Relaxed structures: Ag3ClBr2

In Ag3ClBr2, one Ag atom in 12 (next to 3 Br and 3 Cl) was replaced by Mg, Zn or Hg. All runs used one cell of 24 atoms, in which the atoms and the lattice relaxed.

Mg substituting for Ag (next to 3 Br and 3 Cl) in Ag3ClBr2 (P-3m1), 1 in 12, relaxed in PBE:
{"group": "P3m1", "cell": {"a": 8.23, "c": 9.931}, "sites": [["Ag", "1b", "1/3", "2/3", 0.1664], ["Ag", "1c", "2/3", "1/3", 0.4932], ["Ag", "3d", 0.1683, 0.3366, 0.4996], ["Ag", "3d", 0.3352, 0.1676, 0.1619], ["Ag", "3d", 0.5001, 0.0002, 0.8464], ["Br", "1a", 0, 0, 0.3295], ["Br", "1b", "1/3", "2/3", 0.6801], ["Br", "3d", 0.0006, 0.5003, 0.327], ["Br", "3d", 0.3183, 0.1591, 0.6774], ["Cl", "1c", "2/3", "1/3", 0.9961], ["Cl", "3d", 0.1485, 0.297, 0.9845], ["Mg", "1a", 0, 0, 0.8444]]}

Zn substituting for Ag (next to 3 Br and 3 Cl) in Ag3ClBr2 (P-3m1), 1 in 12, relaxed in PBE:
{"group": "P3m1", "cell": {"a": 8.168, "c": 9.925}, "sites": [["Ag", "1b", "1/3", "2/3", 0.1507], ["Ag", "1c", "2/3", "1/3", 0.503], ["Ag", "3d", 0.168, 0.336, 0.4995], ["Ag", "3d", 0.3346, 0.1673, 0.1614], ["Ag", "3d", 0.5001, 0.0003, 0.8446], ["Br", "1a", 0, 0, 0.3305], ["Br", "1b", "1/3", "2/3", 0.6757], ["Br", "3d", 0.0019, 0.501, 0.3263], ["Br", "3d", 0.3259, 0.1629, 0.6757], ["Cl", "1c", "2/3", "1/3", 0.9985], ["Cl", "3d", 0.1572, 0.3145, 0.9922], ["Zn", "1a", 0, 0, 0.8423]]}

Hg substituting for Ag (next to 3 Br and 3 Cl) in Ag3ClBr2 (P-3m1), 1 in 12, spin-polarized, relaxed in PBE:
{"group": "P3m1", "cell": {"a": 8.22, "c": 10.007}, "sites": [["Ag", "1b", "1/3", "2/3", 0.1655], ["Ag", "1c", "2/3", "1/3", 0.4941], ["Ag", "3d", 0.0007, 0.5004, 0.842], ["Ag", "3d", 0.1667, 0.3334, 0.4992], ["Ag", "3d", 0.3329, 0.1664, 0.1576], ["Br", "1a", 0, 0, 0.3262], ["Br", "1b", "1/3", "2/3", 0.6741], ["Br", "3d", 0.346, 0.173, 0.6629], ["Br", "3d", 0.5005, 0.001, 0.3287], ["Cl", "1c", "2/3", "1/3", 0.9973], ["Cl", "3d", 0.1756, 0.3512, 0.0096], ["Hg", "1a", 0, 0, 0.843]]}
